Relaxed structures: ZnI2

Sheets with different numbers of (001) layers were taken from layered ZnI2, stacked as in the bulk. Each sheet stands free in vacuum, and its atoms and in-plane lattice relaxed.

ZnI2 (P42/nmc), relaxed in LDA (GPAW):
{"group": "P4_2/nmc", "origin": 2, "cell": {"a": 4.072, "c": 12.023}, "sites": [["I", "4d", 0.25, 0.25, 0.1178], ["Zn", "2a", 0.25, 0.75, 0.25]]}

A sheet of ZnI2 (P42/nmc), 1 layer, relaxed in r2SCAN+D3(BJ) (our DFT code):
3
Lattice="4.1443 0 0 0 4.1443 0 0 0 16.2834" pbc="T T F"
I 0 2.072 6.531
Zn 2.072 2.072 8.142
I 2.072 0 9.753

A sheet of ZnI2 (P42/nmc), 1 layer, relaxed in rVV10 (our DFT code):
3
Lattice="4.17 0 0 0 4.17 0 0 0 16.2834" pbc="T T F"
I 0 2.085 6.486
Zn 2.085 2.085 8.142
I 2.085 0 9.797

A sheet of ZnI2 (P42/nmc), 1 layer, relaxed in LDA (GPAW):
3
Lattice="4.0484 0 0 0 4.0484 0 0 0 16.2834" pbc="T T F"
I 0 2.024 6.545
Zn 2.024 2.024 8.142
I 2.024 0 9.738

A sheet of ZnI2 (P42/nmc), 2 layers, relaxed in r2SCAN+D3(BJ) (our DFT code):
6
Lattice="4.1427 0 0 0 4.1541 0 0 0 22.4692" pbc="T T F"
I 0 2.077 6.474
Zn 2.071 2.077 8.085
I 2.071 0 9.687
I 0 2.077 12.782
Zn 0 0 14.384
I 2.071 0 15.995

A sheet of ZnI2 (P42/nmc), 2 layers, relaxed in rVV10 (our DFT code):
6
Lattice="4.1737 0 0 0 4.1872 0 0 0 22.4692" pbc="T T F"
I 0 2.094 6.463
Zn 2.087 2.094 8.117
I 2.087 0 9.764
I 0 2.094 12.705
Zn 0 0 14.352
I 2.087 0 16.006

A sheet of ZnI2 (P42/nmc), 2 layers, relaxed in LDA (GPAW):
6
Lattice="4.055 0 0 0 4.0642 0 0 0 22.4692" pbc="T T F"
I 0 2.032 6.626
Zn 2.028 2.032 8.221
I 2.028 0 9.812
I 0 2.032 12.657
Zn 0 0 14.248
I 2.028 0 15.843

A sheet of ZnI2 (P42/nmc), 3 layers, relaxed in r2SCAN+D3(BJ) (our DFT code):
9
Lattice="4.15 0 0 0 4.15 0 0 0 28.6549" pbc="T T F"
I 0 2.075 6.442
Zn 2.075 2.075 8.049
I 2.075 0 9.653
I 0 2.075 12.725
Zn 0 0 14.327
I 2.075 0 15.93
I 0 2.075 19.002
Zn 2.075 2.075 20.606
I 2.075 0 22.213

A sheet of ZnI2 (P42/nmc), 3 layers, relaxed in rVV10 (our DFT code):
9
Lattice="4.1852 0 0 0 4.1852 0 0 0 28.6549" pbc="T T F"
I 0 2.093 6.456
Zn 2.093 2.093 8.105
I 2.093 0 9.753
I 0 2.093 12.681
Zn 0 0 14.327
I 2.093 0 15.974
I 0 2.093 18.902
Zn 2.093 2.093 20.55
I 2.093 0 22.199

A sheet of ZnI2 (P42/nmc), 3 layers, relaxed in LDA (GPAW):
9
Lattice="4.0635 0 0 0 4.0635 0 0 0 28.6549" pbc="T T F"
I 0 2.032 6.709
Zn 2.032 2.032 8.3
I 2.032 0 9.892
I 0 2.032 12.734
Zn 0 0 14.327
I 2.032 0 15.92
I 0 2.032 18.763
Zn 2.032 2.032 20.355
I 2.032 0 21.946
